Crystal record: Ba2Sr2CuPdO4Se2 (I-4m2)

This crystal was built from Ba2CuO2Se (P4/mmm) by replacing 50% of the Ba by Sr in an ordered pattern, then replacing 50% of the Cu by Pd in an ordered pattern.

Method
Structure relaxed by r2SCAN in our DFT code. Relaxed separately: the hybrid HSE06 (our DFT code) and PBEsol (our DFT code).

Computing times, on virtual CPUs of a shared AMD EPYC server
Method | k-points | One run
r2SCAN (our DFT code) | 6×6×6 | 1.7 min on 1 CPU
PBEsol (our DFT code) | 6×6×6 | 60 s on 1 CPU
LAK (VASP) | 6×6×6 | not given
HSE06 (our DFT code) | 6×6×6 | 66 s on 8 CPUs
PBEsol+DMFT (w2dynamics) | 6×6×6 | not given
One run is the wall time to compute the 12-atom cell from scratch, at fixed geometry with those k-points, plus any analysis of its bands, orbitals and charges, which differs between methods. DMFT's k-points and times are for primitive cells, which can have fewer atoms, and one run covers its bands and all the iterations of its loop.

HSE06 tends to make a metal's bands too wide and its moments too large, so a GGA is often nearer to measurement. The density of states is a broadened average over interpolated bands, and can be 20% or more from the value at the Fermi level itself.

Structure
The crystal is tetragonal (I-4m2). Its primitive cell in extended XYZ format, in Å:
12
Lattice="-5.6905 0 0 0 -5.6905 0 2.8452 2.8452 7.2453" pbc="T T T"
O -1.466 -4.311 0
O -4.224 -1.379 0
O -4.224 -4.311 0
O -1.466 -1.379 0
Pd 0 -2.845 0
Cu -2.845 0 0
Se 0 -2.845 3.665
Se -2.845 0 3.58
Sr 0 0 1.677
Sr 0 0 5.568
Ba -2.845 -2.845 1.842
Ba -2.845 -2.845 5.404

Properties
Formation energy (eV/atom): r2SCAN gives −1.987, HSE06 gives −1.821, PBEsol gives −1.807
Volume per atom (Å³): r2SCAN gives 19.55, HSE06 gives 19.45, PBEsol gives 18.96
Bulk modulus (GPa): HSE06 gives 70, PBEsol gives 67
Density of states within 0.4 eV of E_F (states/eV per atom): r2SCAN gives 0.41, HSE06 gives 0.24, PBEsol gives 0.59
Shear modulus (GPa): HSE06 gives 36, PBEsol gives 33
Debye temperature from elasticity (K): HSE06 gives 304, PBEsol gives 290

It has no band gap in r2SCAN, and the states at the Fermi level are mainly Se p, O p and Cu d. It has none in HSE06 either. Dynamical mean-field theory (PBEsol+DMFT in w2dynamics; U = 9.4 eV and J = 0.98 eV on Cu d; U = 5.2 eV and J = 0.7 eV on Pd d; a static U of 8 eV on O p and 3 eV on Se p) describes the paramagnet at 600 K. Such results depend on U and J, and a gap is typically 0.6 eV off. The paramagnet is an insulator, whose states are 9% Pd and Cu d just below the gap and 69% just above. It has a gap of about 0.5 eV and unscreened d moments of up to 0.8 μB.

Stability
At 0 K, r2SCAN finds no imaginary vibration at the zone centre.